Relaxed structures: Hf3TiRh4Si4

The Ti and Hf atoms of Hf3TiRh4Si4 were arranged in different patterns on the sites that they share. All patterns used one cell of 24 atoms with 8 of these sites, and the atoms and the lattice relaxed.

Hf3TiRh4Si4 (Cc), relaxed in PBEsol:
{"group": "Cc", "cell": {"a": 7.729, "b": 12.796, "c": 8.284, "beta": 117.78}, "sites": [["Hf", "4a", 0.3357, 0.116, 0.6842], ["Hf", "4a", 0.3402, 0.3857, 0.1785], ["Hf", "4a", 0.4065, 0.1359, 0.3136], ["Rh", "4a", 0.0277, 0.0506, 0.0648], ["Rh", "4a", 0.0288, 0.451, 0.5592], ["Rh", "4a", 0.2115, 0.2004, 0.9315], ["Rh", "4a", 0.2154, 0.3014, 0.4337], ["Si", "4a", 0.0549, 0.2362, 0.1217], ["Si", "4a", 0.055, 0.2627, 0.6108], ["Si", "4a", 0.1835, 0.009, 0.8818], ["Si", "4a", 0.1896, 0.4901, 0.3749], ["Ti", "4a", 0.4011, 0.364, 0.8137]]}

Hf3TiRh4Si4 (Cm), relaxed in PBEsol:
{"group": "Cm", "cell": {"a": 12.797, "b": 7.729, "c": 9.728, "beta": 131.13}, "sites": [["Hf", "2a", 0.0246, 0, 0.3147], ["Hf", "2a", 0.212, 0, 0.1861], ["Hf", "4b", 0.0463, 0.256, 0.8149], ["Hf", "4b", 0.2286, 0.2518, 0.6796], ["Rh", "2a", 0.2675, 0.5, 0.9302], ["Rh", "2a", 0.2715, 0, 0.9379], ["Rh", "2a", 0.3305, 0, 0.5596], ["Rh", "2a", 0.3358, 0.5, 0.5634], ["Rh", "4b", 0.4177, 0.2535, 0.4314], ["Rh", "4b", 0.4835, 0.2488, 0.0629], ["Si", "2a", 0.044, 0.5, 0.6028], ["Si", "2a", 0.0515, 0, 0.6211], ["Si", "2a", 0.4327, 0.5, 0.8818], ["Si", "2a", 0.4335, 0, 0.8841], ["Si", "4b", 0.2013, 0.2582, 0.3739], ["Si", "4b", 0.3245, 0.2517, 0.1199], ["Ti", "2a", 0.0237, 0.5, 0.3102], ["Ti", "2a", 0.2063, 0.5, 0.1795]]}

Hf3TiRh4Si4 (P-1), relaxed in PBEsol:
{"group": "P-1", "cell": {"a": 7.47, "b": 7.475, "c": 8.286, "alpha": 104.16, "beta": 103.77, "gamma": 117.69}, "sites": [["Hf", "2i", 0.0475, 0.5271, 0.8176], ["Hf", "2i", 0.2253, 0.2018, 0.6828], ["Hf", "2i", 0.2682, 0.288, 0.3119], ["Rh", "2i", 0.0194, 0.1703, 0.9377], ["Rh", "2i", 0.0834, 0.7356, 0.5652], ["Rh", "2i", 0.4199, 0.771, 0.4373], ["Rh", "2i", 0.4844, 0.3366, 0.0682], ["Si", "2i", 0.1916, 0.9574, 0.889], ["Si", "2i", 0.2049, 0.9261, 0.3751], ["Si", "2i", 0.2984, 0.5753, 0.618], ["Si", "2i", 0.3249, 0.5562, 0.1218], ["Ti", "2i", 0.4595, 0.9801, 0.1819]]}
